Relaxed structures: BaGd2O3

In BaGd2O3, every Gd atom was replaced by Y or Nd. Each began in the structure of BaGd2O3, and the atoms and the lattice relaxed within its symmetry.

BaGd2O3 (C2/m), spin-polarized, relaxed in optPBE-vdW (VASP):
{"group": "C2/m", "cell": {"a": 6.21, "b": 3.571, "c": 9.076, "beta": 90.04}, "sites": [["Ba", "2a", 0, 0, 0], ["Gd", "4i", 0.167, 0.5, 0.3425], ["O", "2c", 0, 0, 0.5], ["O", "4i", 0.1667, 0.5, 0.787]]}

BaGd2O3 (C2/m), spin-polarized, relaxed in r2SCAN (our DFT code):
{"group": "C2/m", "cell": {"a": 6.174, "b": 3.552, "c": 8.96, "beta": 90.05}, "sites": [["Ba", "2a", 0, 0, 0], ["Gd", "4i", 0.1675, 0.5, 0.3423], ["O", "2c", 0, 0, 0.5], ["O", "4i", 0.1659, 0.5, 0.7846]]}

BaGd2O3 (C2/m), spin-polarized, relaxed in HSE06 (our DFT code):
{"group": "C2/m", "cell": {"a": 6.179, "b": 3.554, "c": 8.921, "beta": 90.05}, "sites": [["Ba", "2a", 0, 0, 0], ["Gd", "4i", 0.1676, 0.5, 0.3412], ["O", "2c", 0, 0, 0.5], ["O", "4i", 0.1656, 0.5, 0.7844]]}

BaGd2O3 (C2/m), spin-polarized, relaxed in HISS (our DFT code):
{"group": "C2/m", "cell": {"a": 6.181, "b": 3.556, "c": 8.895, "beta": 90.03}, "sites": [["Ba", "2a", 0, 0, 0], ["Gd", "4i", 0.1677, 0.5, 0.3409], ["O", "2c", 0, 0, 0.5], ["O", "4i", 0.1654, 0.5, 0.7829]]}

BaY2O3 (C2/m), relaxed in optPBE-vdW (VASP):
{"group": "C2/m", "cell": {"a": 6.134, "b": 3.536, "c": 8.975, "beta": 90.02}, "sites": [["Ba", "2a", 0, 0, 0], ["O", "2c", 0, 0, 0.5], ["O", "4i", 0.1668, 0.5, 0.7776], ["Y", "4i", 0.1665, 0.5, 0.3428]]}

BaY2O3 (C2/m), relaxed in r2SCAN (our DFT code):
{"group": "C2/m", "cell": {"a": 6.1, "b": 3.517, "c": 8.907, "beta": 90.02}, "sites": [["Ba", "2a", 0, 0, 0], ["O", "2c", 0, 0, 0.5], ["O", "4i", 0.1667, 0.5, 0.776], ["Y", "4i", 0.1665, 0.5, 0.3421]]}

BaY2O3 (C2/m), relaxed in HSE06 (our DFT code):
{"group": "C2/m", "cell": {"a": 6.088, "b": 3.51, "c": 8.865, "beta": 90.01}, "sites": [["Ba", "2a", 0, 0, 0], ["O", "2c", 0, 0, 0.5], ["O", "4i", 0.1667, 0.5, 0.7756], ["Y", "4i", 0.1664, 0.5, 0.3414]]}

BaY2O3 (C2/m), relaxed in HISS (our DFT code):
{"group": "C2/m", "cell": {"a": 6.095, "b": 3.517, "c": 8.843, "beta": 90.03}, "sites": [["Ba", "2a", 0, 0, 0], ["O", "2c", 0, 0, 0.5], ["O", "4i", 0.1666, 0.5, 0.2275], ["Y", "4i", 0.1667, 0.5, 0.6592]]}
